Relaxed structures: InGa3Al2N6

Biaxial strain was applied to InGa3Al2N6 in the (010) plane. Positive strain is tensile. Indices refer to the conventional cell of the ordered crystal (Cm). On the hexagonal axes of the simpler crystal in which Al and In aren't told apart, (010) is of the type {11-20}. The atoms and the rest of the lattice relaxed, so that the only stress is the imposed one.

InGa3Al2N6 (Cm), relaxed in PBEsol (VASP):
{"group": "Cm", "cell": {"a": 16.777, "b": 3.207, "c": 5.206, "beta": 90.24}, "sites": [["Al", "2a", 0.3379, 0, 0.9993], ["Al", "2a", 0.4953, 0.5, 0.9989], ["Ga", "2a", 0.1075, 0, 0.5053], ["Ga", "2a", 0.2813, 0.5, 0.5028], ["Ga", "2a", 0.4443, 0, 0.5015], ["In", "2a", 0.1681, 0.5, 0.0018], ["N", "2a", 0.0984, 0, 0.8721], ["N", "2a", 0.1677, 0.5, 0.4132], ["N", "2a", 0.2896, 0.5, 0.8786], ["N", "2a", 0.334, 0, 0.3675], ["N", "2a", 0.4442, 0, 0.8823], ["N", "2a", 0.4982, 0.5, 0.3676]]}

InGa3Al2N6 (Cm), -3% biaxial strain in the (010) plane, relaxed in PBEsol (VASP):
{"group": "Cm", "cell": {"a": 16.274, "b": 3.283, "c": 5.05, "beta": 90.24}, "sites": [["Al", "2a", 0.3376, 0, 0.9975], ["Al", "2a", 0.4943, 0.5, 0.9966], ["Ga", "2a", 0.1078, 0, 0.5011], ["Ga", "2a", 0.282, 0.5, 0.5002], ["Ga", "2a", 0.4447, 0, 0.4996], ["In", "2a", 0.1676, 0.5, 0.9974], ["N", "2a", 0.1001, 0, 0.8755], ["N", "2a", 0.1661, 0.5, 0.4169], ["N", "2a", 0.2924, 0.5, 0.8818], ["N", "2a", 0.332, 0, 0.37], ["N", "2a", 0.4463, 0, 0.8844], ["N", "2a", 0.4959, 0.5, 0.3699]]}

InGa3Al2N6 (Cm), -1.5% biaxial strain in the (010) plane, relaxed in PBEsol (VASP):
{"group": "Cm", "cell": {"a": 16.525, "b": 3.242, "c": 5.128, "beta": 90.24}, "sites": [["Al", "2a", 0.3377, 0, 0.9985], ["Al", "2a", 0.4948, 0.5, 0.9979], ["Ga", "2a", 0.1076, 0, 0.5034], ["Ga", "2a", 0.2816, 0.5, 0.5016], ["Ga", "2a", 0.4445, 0, 0.5007], ["In", "2a", 0.1679, 0.5, 0.9998], ["N", "2a", 0.0992, 0, 0.8736], ["N", "2a", 0.167, 0.5, 0.4149], ["N", "2a", 0.2909, 0.5, 0.88], ["N", "2a", 0.3331, 0, 0.3686], ["N", "2a", 0.4452, 0, 0.8832], ["N", "2a", 0.4972, 0.5, 0.3686]]}

InGa3Al2N6 (Cm), +1.5% biaxial strain in the (010) plane, relaxed in PBEsol (VASP):
{"group": "Cm", "cell": {"a": 17.029, "b": 3.177, "c": 5.284, "beta": 90.24}, "sites": [["Al", "2a", 0.338, 0, 0.9998], ["Al", "2a", 0.4957, 0.5, 0.9995], ["Ga", "2a", 0.1074, 0, 0.507], ["Ga", "2a", 0.281, 0.5, 0.5037], ["Ga", "2a", 0.4442, 0, 0.502], ["In", "2a", 0.1683, 0.5, 0.0035], ["N", "2a", 0.0978, 0, 0.8708], ["N", "2a", 0.1683, 0.5, 0.4117], ["N", "2a", 0.2887, 0.5, 0.8775], ["N", "2a", 0.3347, 0, 0.3667], ["N", "2a", 0.4435, 0, 0.8818], ["N", "2a", 0.499, 0.5, 0.3668]]}

InGa3Al2N6 (Cm), +3% biaxial strain in the (010) plane, relaxed in PBEsol (VASP):
{"group": "Cm", "cell": {"a": 17.28, "b": 3.152, "c": 5.362, "beta": 90.24}, "sites": [["Al", "2a", 0.3381, 0, 0], ["Al", "2a", 0.4961, 0.5, 0.9998], ["Ga", "2a", 0.1073, 0, 0.5086], ["Ga", "2a", 0.2808, 0.5, 0.5044], ["Ga", "2a", 0.4441, 0, 0.502], ["In", "2a", 0.1685, 0.5, 0.0051], ["N", "2a", 0.0973, 0, 0.8699], ["N", "2a", 0.1688, 0.5, 0.4105], ["N", "2a", 0.2878, 0.5, 0.8766], ["N", "2a", 0.3353, 0, 0.3661], ["N", "2a", 0.4429, 0, 0.8815], ["N", "2a", 0.4997, 0.5, 0.3662]]}

InGa3Al2N6 (Cm), +3% biaxial strain in the (010) plane, other dimensions held, relaxed in PBEsol (VASP):
{"group": "Cm", "cell": {"a": 17.28, "b": 3.207, "c": 5.362, "beta": 90.24}, "sites": [["Al", "2a", 0.338, 0, 0.9995], ["Al", "2a", 0.4959, 0.5, 0.9993], ["Ga", "2a", 0.1075, 0, 0.508], ["Ga", "2a", 0.281, 0.5, 0.5039], ["Ga", "2a", 0.4442, 0, 0.5014], ["In", "2a", 0.1681, 0.5, 0.0038], ["N", "2a", 0.0979, 0, 0.8707], ["N", "2a", 0.1683, 0.5, 0.411], ["N", "2a", 0.2884, 0.5, 0.8775], ["N", "2a", 0.3348, 0, 0.3668], ["N", "2a", 0.4434, 0, 0.8823], ["N", "2a", 0.4992, 0.5, 0.3669]]}
